Relaxed structures: Sn3GeSi3

Shear strain was applied to Sn3GeSi3 between [001] and [010]. The strain is the decrease of the right angle between them, in hundredths of a radian. Indices refer to the conventional cell of the ordered crystal (Cm). Only the atoms relaxed in the strained cells.

Sn3GeSi3 (Cm), relaxed in PBEsol (GPAW):
{"group": "Cm", "cell": {"a": 13.787, "b": 4.192, "c": 12.671, "beta": 95.7}, "sites": [["Ge", "2a", 0.3507, 0, 0.9476], ["Ge", "2a", 0.4256, 0.5, 0.1902], ["Si", "2a", 0.1152, 0.5, 0.6889], ["Si", "2a", 0.1404, 0.5, 0.0696], ["Si", "2a", 0.1797, 0, 0.9834], ["Si", "2a", 0.2548, 0.5, 0.2231], ["Si", "2a", 0.276, 0.5, 0.6511], ["Si", "2a", 0.47, 0, 0.1021], ["Sn", "2a", 0.0076, 0.5, 0.5114], ["Sn", "2a", 0.0304, 0, 0.3755], ["Sn", "2a", 0.0804, 0, 0.7979], ["Sn", "2a", 0.2243, 0, 0.3341], ["Sn", "2a", 0.3127, 0, 0.5438], ["Sn", "2a", 0.3822, 0.5, 0.8313]]}

Sn3GeSi3 (Cm), +0.75% shear strain between [001] and [010], relaxed in r2SCAN (VASP):
14
Lattice="0.6825 -2.0985 6.8815 0.6983 2.1036 6.8816 -12.7188 -0.0476 -0.0058" pbc="T T T"
Ge -10.194 -0.044 1.022
Sn -1.982 0.001 1.62
Si -4.123 -0.013 3.085
Si -9.541 -0.039 3.368
Si -11.332 -0.044 4.942
Si -3.432 -0.009 5.291
Sn -5.536 -0.025 6.776
Si -10.69 -0.041 7.297
Ge 0.23 0.002 8.937
Sn -4.845 -0.01 9.454
Sn -7.397 -0.037 10.672
Si 0.912 0.005 11.285
Sn -1.309 -0.007 12.654
Sn -6.603 -0.021 13.341

Sn3GeSi3 (Cm), +0.75% shear strain between [001] and [010], relaxed in PBEsol (GPAW):
14
Lattice="0.677 -2.0936 6.8593 0.6927 2.0987 6.8593 -12.6711 -0.0475 -0.0003" pbc="T T T"
Ge -10.16 -0.044 1.02
Sn -1.976 0.001 1.616
Si -4.114 -0.014 3.073
Si -9.508 -0.039 3.364
Si -11.296 -0.045 4.933
Si -3.415 -0.009 5.279
Sn -5.516 -0.025 6.755
Si -10.651 -0.041 7.27
Ge 0.225 0.002 8.908
Sn -4.839 -0.01 9.429
Sn -7.375 -0.038 10.641
Si 0.913 0.005 11.253
Sn -1.301 -0.007 12.616
Sn -6.585 -0.02 13.302

Sn3GeSi3 (Cm), +1.5% shear strain between [001] and [010], relaxed in r2SCAN (VASP):
14
Lattice="0.6746 -2.0959 6.8815 0.7061 2.1062 6.8816 -12.7188 -0.0953 -0.0058" pbc="T T T"
Ge -10.194 -0.087 1.022
Sn -1.982 0.001 1.62
Si -4.123 -0.027 3.085
Si -9.541 -0.078 3.368
Si -11.332 -0.088 4.942
Si -3.432 -0.018 5.291
Sn -5.536 -0.051 6.776
Si -10.69 -0.083 7.297
Ge 0.23 0.004 8.937
Sn -4.845 -0.02 9.454
Sn -7.397 -0.075 10.672
Si 0.912 0.011 11.285
Sn -1.308 -0.015 12.655
Sn -6.603 -0.042 13.34

Sn3GeSi3 (Cm), +1.5% shear strain between [001] and [010], relaxed in PBEsol (GPAW):
14
Lattice="0.6691 -2.091 6.8593 0.7005 2.1013 6.8593 -12.6711 -0.095 -0.0003" pbc="T T T"
Ge -10.16 -0.088 1.02
Sn -1.976 0.002 1.616
Si -4.114 -0.028 3.073
Si -9.508 -0.078 3.364
Si -11.296 -0.089 4.933
Si -3.415 -0.017 5.279
Sn -5.516 -0.05 6.755
Si -10.651 -0.083 7.27
Ge 0.225 0.003 8.908
Sn -4.839 -0.02 9.428
Sn -7.375 -0.075 10.641
Si 0.913 0.011 11.253
Sn -1.301 -0.015 12.616
Sn -6.586 -0.041 13.301

Sn3GeSi3 (Cm), +2.25% shear strain between [001] and [010], relaxed in r2SCAN (VASP):
14
Lattice="0.6667 -2.0934 6.8815 0.714 2.1088 6.8816 -12.7188 -0.1429 -0.0058" pbc="T T T"
Ge -10.194 -0.131 1.022
Sn -1.982 0.002 1.62
Si -4.123 -0.04 3.085
Si -9.541 -0.117 3.367
Si -11.332 -0.132 4.942
Si -3.432 -0.027 5.291
Sn -5.536 -0.077 6.776
Si -10.69 -0.124 7.297
Ge 0.23 0.005 8.937
Sn -4.845 -0.029 9.455
Sn -7.397 -0.112 10.671
Si 0.912 0.016 11.285
Sn -1.308 -0.022 12.655
Sn -6.604 -0.064 13.34

Sn3GeSi3 (Cm), +2.25% shear strain between [001] and [010], relaxed in PBEsol (GPAW):
14
Lattice="0.6612 -2.0884 6.8593 0.7084 2.1038 6.8593 -12.6711 -0.1425 -0.0003" pbc="T T T"
Ge -10.16 -0.133 1.02
Sn -1.976 0.003 1.616
Si -4.114 -0.041 3.073
Si -9.508 -0.117 3.364
Si -11.296 -0.134 4.933
Si -3.415 -0.026 5.279
Sn -5.516 -0.076 6.755
Si -10.651 -0.124 7.27
Ge 0.225 0.005 8.908
Sn -4.839 -0.029 9.429
Sn -7.375 -0.113 10.641
Si 0.913 0.016 11.253
Sn -1.301 -0.022 12.616
Sn -6.586 -0.061 13.301
